Relaxed structures from a DFT study of Y on Si's site in GeSi (F-43m)

They can include metastable forms and reference structures, such as a clean host or a free molecule. Learned potentials proposed many of the starting structures, and made any amorphous part.

A periodic cell (Ge27Si26Y, charge -1), relaxed in HSE06:
54
Lattice="-8.3202 0 8.3202 0 8.3202 8.3202 -8.3202 8.3202 0" pbc="T T T"
Ge -2.827 5.512 2.799
Ge -8.354 11.013 2.831
Si -6.938 7.006 4.088
Si -4.186 4.134 4.204
Si -9.72 9.651 4.174
Ge -5.597 5.614 5.491
Ge -5.559 11.041 5.546
Ge -8.33 8.276 5.562
Ge -2.794 8.303 5.566
Ge -11.106 11.002 5.551
Ge -8.352 13.824 5.614
Si -7.002 4.21 6.901
Si -6.958 9.684 6.949
Si -9.715 6.884 6.953
Si -4.18 6.925 6.954
Si -12.511 9.592 6.958
Si -9.768 12.451 6.965
Ge -4.695 3.607 7.478
Ge -5.566 8.301 8.342
Ge -2.763 11.039 8.344
Ge -8.344 11.072 8.333
Ge -5.553 13.841 8.334
Ge -8.37 5.498 8.401
Ge -11.098 8.244 8.366
Ge -16.512 8.365 8.433
Ge -11.059 13.921 8.382
Y -14.805 10.489 9.197
Si -6.956 6.918 9.736
Si -9.725 9.684 9.721
Si -4.173 9.681 9.735
Si -6.947 12.461 9.72
Si -9.65 15.31 9.72
Si -9.749 4.112 9.798
Si -12.517 6.915 9.767
Si -12.472 12.515 9.794
Ge -13.974 8.394 10.948
Ge -8.354 8.286 11.129
Ge -11.119 11.037 11.135
Ge -5.561 11.069 11.115
Ge -8.327 13.851 11.108
Ge -11.109 16.594 11.111
Ge -13.949 13.821 11.161
Si -9.736 6.887 12.517
Si -12.531 9.608 12.468
Si -6.945 9.68 12.502
Si -15.339 12.438 12.543
Si -9.711 12.46 12.495
Si -12.497 15.203 12.501
Ge -8.354 11.03 13.903
Ge -11.113 13.81 13.897
Ge -13.919 16.555 13.879
Si -9.695 9.602 15.31
Si -12.5 12.421 15.284
Si -15.315 15.223 15.296

A periodic cell (Ge27Si26Y, charge +1), relaxed in DD-RSH-CAM:
54
Lattice="-8.3202 0 8.3202 0 8.3202 8.3202 -8.3202 8.3202 0" pbc="T T T"
Ge -0.489 2.958 3.267
Si -4.19 4.169 4.127
Si -6.918 7.002 4.07
Si -9.835 9.478 4.292
Ge -5.549 5.619 5.471
Ge -2.775 2.829 5.552
Ge -8.281 8.222 5.613
Ge -5.528 11.017 5.553
Si -6.904 4.148 6.828
Si -12.35 9.472 6.814
Si -4.146 6.926 6.919
Si -9.684 6.804 6.952
Si -6.935 9.682 6.955
Si -9.672 12.491 6.968
Ge -5.041 2.973 7.816
Ge -5.542 8.276 8.317
Ge -2.777 11.02 8.303
Ge -8.303 11.075 8.335
Ge -11.016 13.943 8.323
Ge -5.543 13.861 8.318
Ge -8.268 5.438 8.366
Ge -11.018 8.217 8.361
Ge -16.473 8.481 8.486
Si -9.801 4.145 9.73
Si -6.932 6.906 9.705
Si -12.562 6.994 9.72
Si -9.681 9.683 9.705
Si -4.178 9.682 9.709
Y -15.246 10.793 9.701
Si -12.376 12.468 9.68
Si -6.931 12.49 9.707
Si -9.618 15.322 9.697
Ge -14.03 8.478 10.92
Ge -13.918 13.754 11.042
Ge -11.16 5.613 11.09
Ge -2.842 8.221 11.06
Ge -8.319 8.276 11.097
Ge -11.083 11.019 11.111
Ge -5.559 11.074 11.078
Ge -8.318 13.862 11.094
Si -12.522 9.611 12.434
Si -9.716 6.924 12.492
Si -6.926 9.682 12.459
Si -9.687 12.444 12.465
Si -12.502 15.12 12.457
Si -15.281 12.464 12.581
Ge -5.578 8.22 13.799
Ge -11.093 8.328 13.864
Ge -8.333 11.018 13.86
Ge -11.092 13.777 13.866
Ge -16.634 13.937 13.94
Si -9.664 9.612 15.294
Si -12.494 12.443 15.268
Si -15.264 15.32 15.34

A periodic cell (Ge27Si26Y, net moment 1 μB), relaxed in DD-RSH-CAM:
54
Lattice="-8.3202 0 8.3202 0 8.3202 8.3202 -8.3202 8.3202 0" pbc="T T T"
Ge -8.319 5.545 2.774
Ge -2.813 5.542 2.78
Ge -8.541 11.055 3.006
Si -6.934 7.031 4.063
Si -4.186 4.15 4.166
Si -9.822 9.593 4.276
Ge -5.574 5.638 5.452
Ge -5.54 11.033 5.538
Ge -8.317 8.264 5.58
Ge -2.783 8.308 5.554
Ge -11.161 11.067 5.61
Ge -8.329 13.857 5.596
Si -6.968 4.213 6.834
Si -4.164 6.921 6.936
Si -6.945 9.69 6.944
Si -9.698 6.853 6.95
Si -12.5 9.516 6.954
Si -9.723 12.469 6.962
Ge -4.816 3.391 7.594
Ge -5.552 8.299 8.325
Ge -2.761 11.033 8.318
Ge -8.323 11.076 8.331
Ge -5.545 13.849 8.321
Ge -8.319 5.476 8.385
Ge -11.062 8.222 8.377
Ge -11.007 13.956 8.352
Ge -16.465 8.438 8.452
Y -14.976 10.685 9.411
Si -6.94 6.922 9.715
Si -9.702 9.685 9.71
Si -4.17 9.688 9.718
Si -6.937 12.477 9.709
Si -9.617 15.348 9.713
Si -9.75 4.112 9.762
Si -12.534 6.937 9.756
Si -12.392 12.531 9.75
Ge -13.996 8.446 10.911
Ge -8.338 8.281 11.113
Ge -11.095 11.028 11.124
Ge -5.558 11.074 11.093
Ge -13.935 13.798 11.101
Ge -11.13 16.583 11.096
Si -12.525 9.606 12.446
Si -9.723 6.899 12.502
Si -6.933 9.682 12.476
Si -15.307 12.434 12.534
Si -9.698 12.466 12.477
Si -12.498 15.171 12.479
Ge -13.925 16.539 13.841
Ge -8.346 11.023 13.874
Ge -11.105 13.8 13.882
Si -9.675 9.604 15.3
Si -12.494 12.427 15.272
Si -15.303 15.254 15.311

A periodic cell (Ge27Si26Y, charge -1), relaxed in DD-RSH-CAM:
54
Lattice="-8.3202 0 8.3202 0 8.3202 8.3202 -8.3202 8.3202 0" pbc="T T T"
Ge -2.826 5.511 2.794
Ge -8.352 10.996 2.831
Si -6.936 7.009 4.085
Si -4.183 4.135 4.203
Si -9.725 9.643 4.179
Ge -5.594 5.615 5.489
Ge -5.558 11.039 5.543
Ge -8.328 8.272 5.564
Ge -2.792 8.305 5.565
Ge -11.111 10.999 5.555
Ge -8.347 13.823 5.614
Si -7.001 4.209 6.903
Si -6.958 9.686 6.949
Si -9.714 6.883 6.955
Si -4.178 6.928 6.953
Si -12.521 9.594 6.968
Si -9.769 12.452 6.962
Ge -4.687 3.616 7.47
Ge -5.565 8.302 8.341
Ge -2.76 11.037 8.343
Ge -8.344 11.074 8.332
Ge -5.551 13.843 8.333
Ge -8.368 5.495 8.405
Ge -11.099 8.244 8.368
Ge -16.499 8.375 8.448
Ge -11.059 13.92 8.381
Y -14.802 10.518 9.19
Si -6.956 6.921 9.736
Si -9.724 9.685 9.72
Si -4.173 9.682 9.734
Si -6.946 12.462 9.719
Si -9.648 15.311 9.719
Si -9.744 4.106 9.799
Si -12.522 6.92 9.77
Si -12.476 12.512 9.793
Ge -13.991 8.406 10.933
Ge -8.356 8.285 11.13
Ge -11.122 11.033 11.136
Ge -5.56 11.07 11.115
Ge -8.328 13.849 11.109
Ge -11.111 16.59 11.109
Ge -13.953 13.819 11.16
Si -9.737 6.884 12.518
Si -12.537 9.601 12.462
Si -6.945 9.681 12.501
Si -15.34 12.433 12.539
Si -9.711 12.457 12.496
Si -12.499 15.201 12.501
Ge -8.354 11.026 13.907
Ge -11.114 13.809 13.897
Ge -13.922 16.555 13.879
Si -9.69 9.596 15.317
Si -12.5 12.42 15.284
Si -15.317 15.228 15.3
